Relaxed structures: Ta3W2C5

Films of Ta3W2C5 with (010) faces were cut to different thicknesses. Each has the bulk's composition, and bare surfaces. The in-plane lattice was held at the bulk's, and all atoms relaxed.

The (010) surface of Ta3W2C5 (Immm), 4.4 Å film, relaxed in r2SCAN:
20
Lattice="15.6116 0 0 0 3.1267 0 0 0 15.2023" pbc="T T F"
C 3.172 0 6.326
C 12.44 0 6.326
C 0 0 6.456
Ta 1.629 1.563 6.51
Ta 13.983 1.563 6.51
C 6.226 0 6.556
C 9.386 0 6.556
Ta 7.806 1.563 6.637
W 4.657 1.563 6.699
W 10.955 1.563 6.699
W 3.149 0 8.503
W 12.463 0 8.503
Ta 0 0 8.565
C 1.58 1.563 8.646
C 14.032 1.563 8.646
Ta 6.177 0 8.692
Ta 9.435 0 8.692
C 7.806 1.563 8.747
C 4.634 1.563 8.876
C 10.978 1.563 8.876

The (010) surface of Ta3W2C5 (Immm), 4.4 Å film, relaxed in PBEsol:
20
Lattice="15.5404 0 0 0 3.1116 0 0 0 15.2023" pbc="T T F"
C 0 0 6.445
C 3.156 0 6.394
C 12.385 0 6.394
C 6.196 0 6.533
C 9.345 0 6.533
Ta 1.604 1.556 6.525
Ta 13.936 1.556 6.525
Ta 7.77 1.556 6.63
W 4.664 1.556 6.68
W 10.877 1.556 6.68
W 3.107 0 8.523
W 12.434 0 8.523
Ta 0 0 8.572
Ta 6.166 0 8.678
Ta 9.375 0 8.678
C 1.575 1.556 8.67
C 13.966 1.556 8.67
C 4.614 1.556 8.808
C 7.77 1.556 8.757
C 10.926 1.556 8.808

The (010) surface of Ta3W2C5 (Immm), 6.6 Å film, relaxed in r2SCAN:
30
Lattice="15.6116 0 0 0 3.1267 0 0 0 17.4046" pbc="T T F"
C 0 0 6.401
C 3.166 0 6.402
C 6.209 0 6.397
C 9.402 0 6.397
C 12.445 0 6.402
Ta 1.609 1.563 6.616
Ta 7.806 1.563 6.599
Ta 14.003 1.563 6.616
W 4.674 1.563 6.708
W 10.938 1.563 6.708
Ta 0 0 8.702
W 3.042 0 8.702
Ta 6.312 0 8.702
Ta 9.3 0 8.702
W 12.57 0 8.702
C 1.562 1.563 8.702
C 4.659 1.563 8.702
C 7.806 1.563 8.702
C 10.953 1.563 8.702
C 14.05 1.563 8.702
W 4.674 1.563 10.697
W 10.938 1.563 10.697
Ta 1.609 1.563 10.789
Ta 7.806 1.563 10.805
Ta 14.003 1.563 10.789
C 0 0 11.003
C 3.166 0 11.003
C 6.209 0 11.008
C 9.402 0 11.008
C 12.445 0 11.003

The (010) surface of Ta3W2C5 (Immm), 6.6 Å film, relaxed in PBEsol:
30
Lattice="15.5404 0 0 0 3.1116 0 0 0 17.4046" pbc="T T F"
C 0 0 6.409
C 3.153 0 6.411
C 6.182 0 6.403
C 9.358 0 6.403
C 12.387 0 6.411
Ta 1.598 1.556 6.622
Ta 7.77 1.556 6.605
Ta 13.942 1.556 6.622
W 4.654 1.556 6.707
W 10.886 1.556 6.707
Ta 0 0 8.702
W 3.045 0 8.702
Ta 6.272 0 8.702
Ta 9.269 0 8.702
W 12.495 0 8.702
C 1.561 1.556 8.702
C 4.638 1.556 8.702
C 7.77 1.556 8.702
C 10.902 1.556 8.702
C 13.979 1.556 8.702
W 4.654 1.556 10.698
W 10.886 1.556 10.698
Ta 1.598 1.556 10.782
Ta 7.77 1.556 10.799
Ta 13.942 1.556 10.782
C 0 0 10.995
C 3.153 0 10.994
C 6.182 0 11.001
C 9.358 0 11.001
C 12.387 0 10.994
